Computed properties of La2NiHfO6 (P4/mmm)

La2NiHfO6 was built from La2MnHfO6 (P4/mmm; itself made from LaTiO3 by substitution) by replacing Mn by Ni.

Method
PBEsol: plane-wave DFT (VASP), gave the structure
MACE-MPA-0: machine-learned potential, relaxed for itself

Computing times, on virtual CPUs of a shared server
Method | k-points | One run
PBEsol (VASP) | 8×8×4 | 3.8 min on 8 CPUs
MACE-MPA-0 | n/a | under 1 s on 1 CPU
One run is the wall time to compute the 10-atom cell from scratch, at fixed geometry with those k-points, plus any analysis of its bands, orbitals and charges, which differs between methods.

A machine-learned potential finds that this structure, once disturbed, distorts and gains at least 143 meV per atom. The density of states is a broadened average over interpolated bands, and can be 20% or more from the value at the Fermi level itself. PBEsol often misses the gap of magnetic compounds like this one. The spins were started parallel, and another order may lie lower.

Structure
data_La2NiHfO6
_symmetry_space_group_name_H-M 'P4/mmm'
_symmetry_Int_Tables_number 123
_cell_length_a 3.982
_cell_length_b 3.982
_cell_length_c 7.913
_cell_angle_alpha 90
_cell_angle_beta 90
_cell_angle_gamma 90
loop_
_atom_site_label
_atom_site_fract_x
_atom_site_fract_y
_atom_site_fract_z
O1 0.5 0.5 0.2431
O2 0 0.5 0
O3 0 0.5 0.5
Ni1 0.5 0.5 0
La1 0 0 0.2135
Hf1 0.5 0.5 0.5

Properties
Formation energy (eV/atom): PBEsol gives −2.921
Spin moment per atom (μB): PBEsol gives 0.06
Volume per atom (Å³): PBEsol gives 12.55, MACE-MPA-0 gives 13.14
Density of states at E_F (states/eV per atom): PBEsol gives 0.17

It has no band gap in PBEsol. With 11×11×6 k-points in place of 8×8×4, PBEsol gives a spin moment per atom of 0.00 μB.

Stability
At 0 K, MACE-MPA-0 finds it unstable, with imaginary vibration at the zone centre (down to 109i cm⁻¹).